Tetragonal TaCu2Al3 from first principles

This crystal was built from TaAg2Al3 (Cmm2; itself made from Al by substitution) by replacing Ag by Cu.

The geometry is from r2SCAN (our DFT code, 500 eV cutoff) under symmetry constraints. Values from PBEsol (our DFT code) follow a separate relaxation.

Computing times, on virtual CPUs of a shared AMD EPYC server
Method | k-points | One run
r2SCAN (our DFT code) | 12×12×3 | 40 s on 1 CPU
PBEsol (our DFT code) | 12×12×3 | 32 s on 1 CPU
MS-B86bl (VASP) | 12×12×3 | not given
rSCAN (VASP) | 12×12×3 | not given
HSE06 (our DFT code) | 10×10×3 | 80 s on 2 CPUs
One run is the wall time to compute the 6-atom cell from scratch, at fixed geometry with those k-points, plus any analysis of its bands, orbitals and charges, which differs between methods.

A machine-learned potential finds that this structure, once disturbed, distorts and gains at least 11 meV per atom. The plasma energy is the unscreened one, from the bands' slopes on the Fermi surface, which was sampled on a fine grid of its own, and not on the k-mesh. It is not the plasmon's energy, which is shifted by transitions between bands. Among metals that have been measured, Drude fits to optical data mostly come within 10% of such values for simple and noble metals. They are up to about 40% lower for transition metals and their compounds, and lower still for strongly correlated ones. The mean over directions is a root mean square. Spin-orbit coupling can matter with Ta: in tests on metals with 5d elements, it lowered the plasma energy by 5% typically and 17% at most. The product ρλ of resistivity and mean free path follows from the Fermi surface alone, which was sampled on a fine grid of its own, and not on the k-mesh. It assumes one mean free path λ for all electrons, and gives neither ρ nor λ by itself. The smaller it is, the less resistivity a thin film's or wire's surfaces add. As a guide to real films it is rough: among metals that have been measured, fits to resistivity against thickness match it for some, and are larger for most, at times tenfold. The mean over directions is a harmonic one. Spin-orbit coupling can matter with Ta: in tests on W and Pt, it raised ρλ by 10 to 25%.

The crystal is tetragonal (P4mm). Its primitive cell in POSCAR format:
TaCu2Al3
1.0
1.9578 -1.9578 0
1.9578 1.9578 0
0 0 11.3453
Al Cu Ta
3 2 1
Direct
0 0 0.9838
0.5 0.5 0.1761
0 0 0.6813
0 0 0.3254
0.5 0.5 0.8329
0.5 0.5 0.5004

Formation energy (eV/atom): r2SCAN gives −0.110, PBEsol gives −0.105
Volume per atom (Å³): r2SCAN gives 14.50, PBEsol gives 14.43
Drude plasma energy (mean over directions), in eV: r2SCAN gives 5.77, PBEsol gives 5.66
Resistivity times mean free path, ρλ (mean over directions), in 10⁻¹⁶ Ω m²: r2SCAN gives 10.0, PBEsol gives 10.0

It has no band gap in r2SCAN. It has none in HSE06 either.

At 0 K, PBEsol finds it unstable against strain.